Relaxed structures: Mg2Hg2S3Te

In Mg2Hg2S3Te, every Hg atom was replaced by Mn or Zn. Each began in the structure of Mg2Hg2S3Te, and the atoms and the lattice relaxed within its symmetry.

Mg2Hg2S3Te (R3m), relaxed in HSE06 (VASP):
{"group": "R3m", "cell": {"a": 4.23, "c": 41.546}, "sites": [["Hg", "3a", 0, 0, 0.0003], ["Hg", "3a", 0, 0, 0.7491], ["Mg", "3a", 0, 0, 0.2561], ["Mg", "3a", 0, 0, 0.4944], ["S", "3a", 0, 0, 0.4355], ["S", "3a", 0, 0, 0.6873], ["S", "3a", 0, 0, 0.9384], ["Te", "3a", 0, 0, 0.1891]]}

Mg2Mn2S3Te (R3m), spin-polarized, relaxed in r2SCAN (VASP):
{"group": "R3m", "cell": {"a": 4.132, "c": 40.383}, "sites": [["Mg", "3a", 0, 0, 0.258], ["Mg", "3a", 0, 0, 0.4919], ["Mn", "3a", 0, 0, 0.0027], ["Mn", "3a", 0, 0, 0.7474], ["S", "3a", 0, 0, 0.4313], ["S", "3a", 0, 0, 0.6869], ["S", "3a", 0, 0, 0.9426], ["Te", "3a", 0, 0, 0.1892]]}

Mg2Mn2S3Te (R3m), held on the lattice of Mg2Hg2S3Te, spin-polarized, relaxed in HSE06 (VASP):
{"group": "R3m", "cell": {"a": 4.23, "c": 41.546}, "sites": [["Mg", "3a", 0, 0, 0.2574], ["Mg", "3a", 0, 0, 0.4923], ["Mn", "3a", 0, 0, 0.0023], ["Mn", "3a", 0, 0, 0.7475], ["S", "3a", 0, 0, 0.4323], ["S", "3a", 0, 0, 0.6872], ["S", "3a", 0, 0, 0.9423], ["Te", "3a", 0, 0, 0.1887]]}

Mg2Mn2S3Te (R3m), held on the lattice of Mg2Hg2S3Te, spin-polarized, relaxed in PBEsol (VASP):
{"group": "R3m", "cell": {"a": 4.211, "c": 41.326}, "sites": [["Mg", "3a", 0, 0, 0.5087], ["Mg", "3a", 0, 0, 0.7415], ["Mn", "3a", 0, 0, 0.2534], ["Mn", "3a", 0, 0, 0.9969], ["S", "3a", 0, 0, 0.0558], ["S", "3a", 0, 0, 0.3129], ["S", "3a", 0, 0, 0.5697], ["Te", "3a", 0, 0, 0.8111]]}

Mg2Mn2S3Te (R3m), held on the lattice of Mg2Hg2S3Te, spin-polarized, relaxed in r2SCAN (VASP):
{"group": "R3m", "cell": {"a": 4.238, "c": 41.495}, "sites": [["Mg", "3a", 0, 0, 0.2577], ["Mg", "3a", 0, 0, 0.4921], ["Mn", "3a", 0, 0, 0.0025], ["Mn", "3a", 0, 0, 0.7473], ["S", "3a", 0, 0, 0.4318], ["S", "3a", 0, 0, 0.6872], ["S", "3a", 0, 0, 0.9428], ["Te", "3a", 0, 0, 0.1886]]}
